Tetragonal Rb4CuMnF8 from first principles

The starting structure is that of K2CuF4 (I4/mcm), with the Cu on one of its sites replaced by Mn, and K replaced by Rb.

Method
VASP relaxed the atoms and the lattice in PBE+U, with PBE PAW potentials (F, Mn_pv, Cu, Rb_sv), a 520 eV cutoff, Gaussian smearing of 0.05 eV, U = 3.9 eV on Mn d and 4×4×4 k-points along the computed cell's own vectors. r2SCAN was run once at that geometry, with no U, from the same starting spins. The spins are collinear and spin–orbit coupling is left out, so no moment has an orbital part. An atom's moment is the part within a sphere round it, so the atoms' moments needn't add up to the cell's. In a test, such moments on V to Ni lay typically 0.2 to 0.4 μB from measured ordered moments. In a test, a search of spin orders like the one below ended with antiparallel spins for three in four known antiferromagnets, and with parallel ones for seven in eight ferromagnets.

Computing times, on virtual CPUs of a shared server
Method | k-points | Work | Runs | Total CPU time
PBE+U (VASP) | 4×4×4 | 1 cell of 28 atoms, relaxed | 5 | 5.6 h
r2SCAN (VASP) | 4×4×4 | 1 cell of 28 atoms, fixed geometry | 1 | 2.7 h
A total includes any relaxation, mostly from another method's geometry, and further runs for band edges, spin states, other properties or references, whose cells and meshes can differ.

The PBE+U formation energy is against the pure elements, each relaxed by the same method but with no U on Mn. It includes the fitted corrections of Wang et al. (2021) that the Materials Project uses: −0.462 eV for each F and −1.668 eV for each Mn. In a test on known compounds, such values lay typically 0.05 eV per atom from measured enthalpies, and over 0.18 in one case of ten. It doesn't show whether the crystal is stable against other compounds.

Structure
The crystal is tetragonal (I4/mcm). Its 28-atom cell in extended XYZ format, in Å:
28
Lattice="0 -6.1218 0 -6.1218 0 0 3.0609 -3.0609 -13.7674" pbc="T T T"
F -3.061 -3.061 -9.019
F -1.53 -4.591 -6.884
F 0 -3.061 -11.791
F -1.53 -1.53 -6.884
F -1.694 -1.367 0
F 0 -6.122 -4.749
F -3.061 -6.122 -11.791
F -3.061 -6.122 -1.976
F -3.061 -3.061 -4.749
F 1.53 -4.591 -6.884
F -4.428 -4.755 0
F 0 -3.061 -1.976
F -4.755 -1.694 0
F 0 -6.122 -9.019
F -1.367 -4.428 0
F 1.53 -1.53 -6.884
Mn 0 -6.122 -6.884
Mn -3.061 -3.061 -6.884
Cu 0 -3.061 0
Cu -3.061 0 0
Rb -3.061 -3.061 -1.915
Rb 0 -6.122 -11.853
Rb 0 -6.122 -1.915
Rb -3.061 -3.061 -11.853
Rb 0 -3.061 -4.823
Rb -3.061 -6.122 -8.944
Rb 0 -3.061 -8.944
Rb -3.061 -6.122 -4.823

Spin moments in μB, in the same order of atoms:
PBE+U: 0.02 0.04 0.07 0.04 0.07 0.02 0.07 0.07 0.02 0.04 0.07 0.07 0.07 0.02 0.07 0.04 4.68 4.68 0.70 0.70 0.00 0.00 0.00 0.00 0.00 0.00 0.00 0.00
r2SCAN: 0.03 0.05 0.06 0.05 0.06 0.03 0.06 0.06 0.03 0.05 0.06 0.06 0.06 0.03 0.06 0.05 4.62 4.62 0.75 0.75 0.00 0.00 0.00 0.00 0.00 0.00 0.00 0.00

Results
Net spin moment of the 28-atom cell: PBE+U gives 12.00 μB, r2SCAN gives 11.95 μB
Formation energy: PBE+U gives −2.771 eV/atom
Volume: PBE+U gives 18.43 Å³ per atom

In PBE+U the state given has parallel spins, and a gap at the computed k-points. Its spins started with sizes of 5 μB on Mn and 1 μB on Cu. The crystal was first relaxed from a start with parallel spins, and two other patterns of signs were then tried at that geometry. The first state is the one given. The nearest other had antiparallel spins that don't cancel, with a net moment of 8.00 μB for this cell, and lay within 1 meV per atom of Cu or Mn of it, above or below. So small a difference leaves the true order open. The relaxation kept the symmetry of the atoms and their starting spins. Any distortions of under 0.02 Å were then averaged out.